Crystal record: TaMo2SnSe6S2 (P-6m2)

TaMo2SnSe6S2 was built from TaMo2SnS8 (P-6m2; itself made from MoS2 by substitution) by replacing 75% of the S by Se in an ordered pattern.

GPAW relaxed the cell in PBE+D3(BJ), with GPAW's PBE PAW data sets, plane waves to 550 eV, Gaussian smearing of 0.1 eV, D3(BJ) dispersion. A copy was also relaxed with LDA (our DFT code).

Computing times, on virtual CPUs of a shared Intel Xeon (Granite Rapids) server
Method | k-points | One run
PBE+D3(BJ) (GPAW) | 11×11×2 | 3 min on 4 CPUs
LDA (our DFT code) | 11×11×2 | not given
One run is the wall time to compute the 12-atom cell from scratch, at fixed geometry with those k-points, plus any analysis of its bands, orbitals and charges, which differs between methods.

The density of states is a broadened average over interpolated bands, and can be 20% or more from the value at the Fermi level itself. The formation energy's elemental references include the S8 molecule.

Formation energy (eV/atom): PBE+D3(BJ) gives −0.566, LDA gives −0.599
Volume per atom (Å³): PBE+D3(BJ) gives 20.56, LDA gives 20.09
Density of states within 0.4 eV of E_F (states/eV per atom): PBE+D3(BJ) gives 0.35, LDA gives 0.34

It has no band gap in PBE+D3(BJ), and the states at the Fermi level are mainly Se p and Ta d.

Its PBE+D3(BJ) energy of mixing from TaMo2SnS8 and TaMo2SnSe8 in the P-6m2 structure is +12 meV/atom.

data_TaMo2SnSe6S2
_symmetry_space_group_name_H-M 'P-6m2'
_symmetry_Int_Tables_number 187
_cell_length_a 3.334
_cell_length_b 3.334
_cell_length_c 25.633
_cell_angle_alpha 90
_cell_angle_beta 90
_cell_angle_gamma 120
loop_
_atom_site_label
_atom_site_fract_x
_atom_site_fract_y
_atom_site_fract_z
Se1 0 0 0.078
S1 0.6667 0.3333 0.1941
Se2 0.6667 0.3333 0.3173
Se3 0 0 0.4332
Mo1 0 0 0.2521
Sn1 0.6667 0.3333 0
Ta1 0.6667 0.3333 0.5